Trigonal NbZr2Al3N6 from first principles

NbZr2Al3N6 was modelled from HfTi2Mo3N6 (P3m1; itself made from TiN by substitution) by replacing Hf by Nb, then replacing Ti by Zr, then replacing Mo by Al.

PBE: plane-wave DFT, gave the structure
MACE-MPA-0: machine-learned potential, relaxed for itself
r2SCAN: meta-GGA DFT, relaxed for itself

Computing times, on virtual CPUs of a shared Intel Xeon (Granite Rapids) server
Method | k-points | One run
PBE | 11×11×2 | 40 s on 1 CPU
r2SCAN | 11×11×2 | 33 s on 1 CPU
HSE06 | 6×6×1 | 80 s on 1 CPU
MACE-MPA-0 | n/a | under 1 s on 1 CPU
One run is the wall time to compute the 12-atom cell from scratch, at fixed geometry with those k-points, plus any analysis of its bands, orbitals and charges, which differs between methods.

The density of states is a broadened average over interpolated bands, and can be 20% or more from the value at the Fermi level itself.

The crystal is trigonal (P3m1). Its primitive cell in POSCAR format:
NbZr2Al3N6
1.0
3.0433 0 0
-1.5216 2.6356 0
0 0 15.2563
N Zr Al Nb
6 2 3 1
Direct
0.6667 0.3333 0.0995
0 0 0.2496
0.3333 0.6667 0.3996
0.6667 0.3333 0.593
0 0 0.7402
0.3333 0.6667 0.9169
0 0 0.0022
0 0 0.4961
0.3333 0.6667 0.1739
0.6667 0.3333 0.3274
0.3333 0.6667 0.6654
0.6667 0.3333 0.8362

At 0 K, MACE-MPA-0 finds it unstable, with imaginary vibration in a supercell of 48 atoms (down to 91i cm⁻¹).

Property | Method and value
Formation energy (eV/atom) | PBE gives −1.193, MACE-MPA-0 gives −1.209, r2SCAN gives −1.398
Volume per atom (Å³) | PBE gives 10.20, MACE-MPA-0 gives 10.27, r2SCAN gives 10.05
Bulk modulus (GPa) | MACE-MPA-0 gives 227
Density of states within 0.4 eV of E_F (states/eV per atom) | PBE gives 0.19, r2SCAN gives 0.18

It has no band gap in PBE, and the states at the Fermi level are mainly Zr d, Nb d and N p.